Ga5AlAs3Sb3 (P3m1)

This crystal was derived from Ga5AlP3Sb3 (P3m1; itself made from GaSb by substitution) by replacing P by As.

VASP relaxed the cell in PBE, with PBE PAW potentials (Al, Ga_d, As, Sb), a 520 eV cutoff, Gaussian smearing of 0.02 eV. A copy was also relaxed with the machine-learned potential MACE-MPA-0.

Computing times, on virtual CPUs of a shared server
Method | k-points | One run
PBE (VASP) | 7×7×1 | 2.9 min on 1 CPU
HSE06 (VASP) | 4×4×1 | 40 min on 4 CPUs
MACE-MPA-0 | n/a | under 1 s on 1 CPU
One run is the wall time to compute the 12-atom cell from scratch, at fixed geometry with those k-points, plus any analysis of its bands, orbitals and charges, which differs between methods.

Property | PBE | MACE-MPA-0
Formation energy (eV/atom) | −0.225 | −0.244
Volume per atom (Å³) | 26.84 | 26.63
Bulk modulus (GPa) | n/a | 54

It has no band gap in PBE. mBJ in the program VASP has no result, as it failed a test of convergence.

At 0 K, MACE-MPA-0 finds no imaginary vibration in a supercell of 48 atoms.

data_Ga5AlAs3Sb3
_symmetry_space_group_name_H-M 'P3m1'
_symmetry_Int_Tables_number 156
_cell_length_a 4.221
_cell_length_b 4.221
_cell_length_c 20.876
_cell_angle_alpha 90
_cell_angle_beta 90
_cell_angle_gamma 120
loop_
_atom_site_label
_atom_site_fract_x
_atom_site_fract_y
_atom_site_fract_z
Al1 0.3333 0.6667 0.9914
As1 0.6667 0.3333 0.2884
As2 0.6667 0.3333 0.9557
As3 0.3333 0.6667 0.7981
Ga1 0.6667 0.3333 0.1686
Ga2 0.6667 0.3333 0.5023
Ga3 0.3333 0.6667 0.3252
Ga4 0.6667 0.3333 0.8352
Ga5 0.3333 0.6667 0.6785
Sb1 0.3333 0.6667 0.121
Sb2 0.6667 0.3333 0.6306
Sb3 0.3333 0.6667 0.4548

Al has 3 As at 2.55 and 1 Sb at 2.71 Å.